Magnetic moments of Lu4Co7Sn6 (Im-3m)

The starting structure is that of Lu4Os7Ge6 (Im-3m), with Os replaced by Co, and Ge replaced by Sn.

VASP relaxed the atoms and the lattice in PBE, with PBE PAW potentials (Co, Sn_d, Lu_3), a 520 eV cutoff, Gaussian smearing of 0.1 eV and 5×5×5 k-points along the computed cell's own vectors. The spins are collinear and spin–orbit coupling is left out, so no moment has an orbital part. An atom's moment is the part within a sphere round it, so the atoms' moments needn't add up to the cell's.

Computing times, on virtual CPUs of a shared server
Method | k-points | Work | Runs | Total CPU time
PBE (VASP) | 5×5×5 | 1 cell of 17 atoms, relaxed | 4 | 4.3 h
A total includes any relaxation, mostly from another method's geometry, and further runs for band edges, spin states, other properties or references, whose cells and meshes can differ.

The PBE formation energy is against the pure elements, each relaxed by the same method, and has no fitted corrections. In a test on known compounds, such values lay typically 0.05 eV per atom from measured enthalpies, and over 0.18 in one case of ten. It doesn't show whether the crystal is stable against other compounds.

The crystal is cubic, Im-3m (No. 229), with a = 8.452 Å. These and the sites are of the conventional cell, and the computed one has 17 atoms.

Element | Site | Position | Spin moment in PBE (μB)
Co | 12d | 0, 1/4, 1/2 | 0.00
Co | 2a | 0, 0, 0 | 0.00
Sn | 12e | 0, 0, 0.3163 | 0.00
Lu | 8c | 1/4, 1/4, 1/4 | 0.00

Net spin moment of the 17-atom cell: PBE gives 0.00 μB
Formation energy: PBE gives −0.334 eV/atom
Volume: PBE gives 17.76 Å³ per atom

In PBE the state given has no atom with a moment of 0.1 μB or more, and no gap or one of under 0.1 eV. Its spins started with sizes of 2.5 μB on Co. The crystal was first relaxed from a start with parallel spins, and two other patterns of signs were then tried at that geometry. Both ended with much the same moments as the first. An order that wasn't tried may lie lower. The relaxation kept the symmetry of the atoms and their starting spins. Any distortions of under 0.02 Å were then averaged out.